Computed properties of Y2HfTiO7 (Imma)

Y2HfTiO7 was derived from Y2Ti2O7 (Fd-3m) by replacing 50% of the Ti by Hf in an ordered pattern.

Method
The geometry is from PBEsol (VASP, 520 eV cutoff) under symmetry constraints. Single-point runs followed with the hybrid HSE06 (Quantum ESPRESSO) and mBJ (VASP). Values from the machine-learned potential SevenNet-l3i5+D3(BJ) follow a separate relaxation.

Computing times, on virtual CPUs of a shared Intel Xeon server
Method | k-points | One run
PBEsol (VASP) | 3×3×3 | not given
mBJ (VASP) | 3×3×3 | not given
HSE06 (Quantum ESPRESSO) | 2×2×2 | 16 min on 16 CPUs
SevenNet-l3i5+D3(BJ) | n/a | 2.2 s on 1 CPU
One run is the wall time to compute the 22-atom cell from scratch, at fixed geometry with those k-points, plus any analysis of its bands, orbitals and charges, which differs between methods.

A machine-learned potential finds that this structure, once disturbed, distorts and gains at least 5 meV per atom.

Properties
Property | Method and value
Band gap (eV) | PBEsol gives 2.91, HSE06 gives 4.60, mBJ gives 4.04
Formation energy (eV/atom) | PBEsol gives −3.573, SevenNet-l3i5+D3(BJ) gives −3.509
Volume per atom (Å³) | PBEsol gives 12.14, SevenNet-l3i5+D3(BJ) gives 12.41
Bulk modulus (GPa) | PBEsol gives 191, SevenNet-l3i5+D3(BJ) gives 186
Harmonic-mean electron mass (m_e) | PBEsol gives 1.202
Harmonic-mean hole mass (m_e) | mBJ gives 1.31
Long-wavelength refractive index | PBEsol gives 2.29

In PBEsol the gap is nearly direct; the valence edge is mainly O p; the conduction edge is mainly Ti d.

Stability
At 0 K, PBEsol finds it unstable, with imaginary vibration at the zone centre (down to 88i cm⁻¹).

Structure
The crystal is orthorhombic, Imma (No. 74), with a = 7.228 Å, b = 7.228 Å, c = 10.223 Å. Its sites are O 4e (0, 1/4, 0.1270), 16j (0.204, 0.033, 0.6246), 4e (0, 1/4, 0.4302), 4e (0, 3/4, 0.1545); Hf 4d (1/4, 1/4, 3/4); Ti 4b (0, 0, 1/2); Y 4c (1/4, 1/4, 1/4), 4a (0, 0, 0). Y has 8 O at 2.20 to 2.58 Å; Hf has 6 O at 2.05 Å; Ti has 6 O at 1.94 to 1.96 Å.